Orthorhombic Fe3Co4PtNi4 from first principles

The starting structure is that of Ni3Fe (Pm-3m), with 4/9 of the Ni replaced by Co and 1/9 of the Ni replaced by Pt in one ordered arrangement.

Structure relaxed by PBEsol in the program GPAW. Also run on that structure: r2SCAN (VASP). Relaxed separately: the machine-learned potential SevenNet-0.

Computing times, on virtual CPUs of a shared Intel Xeon server
Method | k-points | One run
PBEsol (GPAW) | 9×9×3 | 11 min on 8 CPUs
r2SCAN (VASP) | 9×9×3 | not given
SevenNet-0 | n/a | under 1 s on 1 CPU
One run is the wall time to compute the 12-atom cell from scratch, at fixed geometry with those k-points, plus any analysis of its bands, orbitals and charges, which differs between methods.

The density of states is a broadened average over interpolated bands, and can be 20% or more from the value at the Fermi level itself. The spins were started parallel, and another order may lie lower.

Formation energy (eV/atom): PBEsol gives −0.066, SevenNet-0 gives −0.046
Spin moment per atom (μB): PBEsol gives 1.43, r2SCAN gives 1.57
Volume per atom (Å³): PBEsol gives 11.10, SevenNet-0 gives 11.39
Bulk modulus (GPa): SevenNet-0 gives 162
Density of states within 0.4 eV of E_F (states/eV per atom): PBEsol gives 0.89, r2SCAN gives 0.63

It has no band gap in PBEsol, and the states at the Fermi level are mainly Co d and Ni d.

At 0 K, SevenNet-0 finds no imaginary vibration in a supercell of 48 atoms.

data_Fe3Co4PtNi4
_symmetry_space_group_name_H-M 'Pmm2'
_symmetry_Int_Tables_number 25
_cell_length_a 3.525
_cell_length_b 3.537
_cell_length_c 10.688
_cell_angle_alpha 90
_cell_angle_beta 90
_cell_angle_gamma 90
loop_
_atom_site_label
_atom_site_fract_x
_atom_site_fract_y
_atom_site_fract_z
Fe1 0 0 0.9908
Fe2 0 0 0.3444
Fe3 0 0 0.6647
Co1 0.5 0.5 0.9915
Co2 0 0.5 0.5049
Co3 0.5 0.5 0.3433
Co4 0.5 0.5 0.6652
Ni1 0.5 0 0.1674
Ni2 0.5 0 0.5045
Ni3 0 0.5 0.8284
Ni4 0.5 0 0.8279
Pt1 0 0.5 0.1672